Relaxed structures: Sn3Ge5Si6

In Sn3Ge5Si6, every Si atom was replaced by C or Pb. Each began in the structure of Sn3Ge5Si6, and the atoms and the lattice relaxed within its symmetry.

Sn3Ge5Si6 (Cm), relaxed in PBEsol (Quantum ESPRESSO):
{"group": "Cm", "cell": {"a": 13.448, "b": 4.038, "c": 12.178, "beta": 95.99}, "sites": [["Ge", "2a", 0.0297, 0.5, 0.9242], ["Ge", "2a", 0.1448, 0.5, 0.0935], ["Ge", "2a", 0.2571, 0, 0.7479], ["Ge", "2a", 0.3161, 0.5, 0.029], ["Ge", "2a", 0.3841, 0, 0.2921], ["Si", "2a", 0.1064, 0, 0.1927], ["Si", "2a", 0.195, 0.5, 0.4575], ["Si", "2a", 0.2195, 0, 0.3567], ["Si", "2a", 0.2754, 0.5, 0.6401], ["Si", "2a", 0.352, 0, 0.9284], ["Si", "2a", 0.4282, 0.5, 0.1982], ["Sn", "2a", 0.0064, 0.5, 0.4726], ["Sn", "2a", 0.0762, 0, 0.808], ["Sn", "2a", 0.4591, 0.5, 0.6093]]}

Sn3Ge5Pb6 (Cm), relaxed in PBEsol (Quantum ESPRESSO):
{"group": "Cm", "cell": {"a": 14.965, "b": 4.491, "c": 13.725, "beta": 96.28}, "sites": [["Ge", "2a", 0.0426, 0.5, 0.8954], ["Ge", "2a", 0.1479, 0.5, 0.0481], ["Ge", "2a", 0.2495, 0, 0.7682], ["Ge", "2a", 0.3124, 0.5, 0.0348], ["Ge", "2a", 0.3972, 0, 0.3207], ["Pb", "2a", 0.1074, 0, 0.1497], ["Pb", "2a", 0.1767, 0.5, 0.4691], ["Pb", "2a", 0.2198, 0, 0.3412], ["Pb", "2a", 0.2815, 0.5, 0.6645], ["Pb", "2a", 0.364, 0, 0.9388], ["Pb", "2a", 0.4208, 0.5, 0.2105], ["Sn", "2a", 0.0764, 0, 0.797], ["Sn", "2a", 0.4645, 0.5, 0.615], ["Sn", "2a", 0.4893, 0, 0.497]]}
